Zn2Sc3GaO8 (R-3m)

Zn2Sc3GaO8 was modelled from ZnGa2O4 (Fd-3m) by replacing 75% of the Ga by Sc in an ordered pattern.

Method
PBE: plane-wave DFT, gave the structure
HSEsol: hybrid DFT, at the PBE geometry
MACE-MPA-0+D3(BJ): machine-learned potential, relaxed for itself

Computing times, on virtual CPUs of a shared Intel Xeon (Granite Rapids) server
Method | k-points | One run
PBE | 5×5×5 | 51 s on 1 CPU
r2SCAN+D3(BJ) | 5×5×5 | 38 s on 1 CPU
HSEsol | 3×3×3 | 4.4 min on 1 CPU
MACE-MPA-0+D3(BJ) | n/a | under 1 s on 1 CPU
One run is the wall time to compute the 14-atom cell from scratch, at fixed geometry with those k-points, plus any analysis of its bands, orbitals and charges, which differs between methods.

In PBE, the valence edge lies off the points of symmetry and was only roughly located, which at times puts the hole mass 10% or more off.

Structure
data_Zn2Sc3GaO8
_symmetry_space_group_name_H-M 'R-3m'
_symmetry_Int_Tables_number 166
_cell_length_a 6.209
_cell_length_b 6.209
_cell_length_c 14.888
_cell_angle_alpha 90
_cell_angle_beta 90
_cell_angle_gamma 120
loop_
_atom_site_label
_atom_site_fract_x
_atom_site_fract_y
_atom_site_fract_z
O1 0.1809 0.3618 0.0832
O2 0 0 0.2601
Zn1 0 0 0.1263
Sc1 0 0.5 0
Ga1 0 0 0.5

Sc has 6 O at 2.10 to 2.12 Å; Zn has 4 O at 1.99 to 2.05 Å; Ga has 6 O at 2.06 Å.

Properties
Property | Method and value
Band gap (eV) | PBE gives 2.87, HSEsol gives 4.47
Formation energy (eV/atom) | PBE gives −2.592, MACE-MPA-0+D3(BJ) gives −2.814
Volume per atom (Å³) | PBE gives 11.83, MACE-MPA-0+D3(BJ) gives 11.70
Bulk modulus (GPa) | PBE gives 151, MACE-MPA-0+D3(BJ) gives 173
Harmonic-mean electron mass (m_e) | PBE gives 0.322
Harmonic-mean hole mass (m_e) | PBE gives 1.46

In PBE the gap is nearly direct; the valence edge is mainly O p.

Stability
At 0 K, PBE finds no imaginary vibration at the zone centre. Its PBE energy of mixing from ZnGa2O4 and ZnSc2O4 in the Fd-3m structure is +23 meV/atom.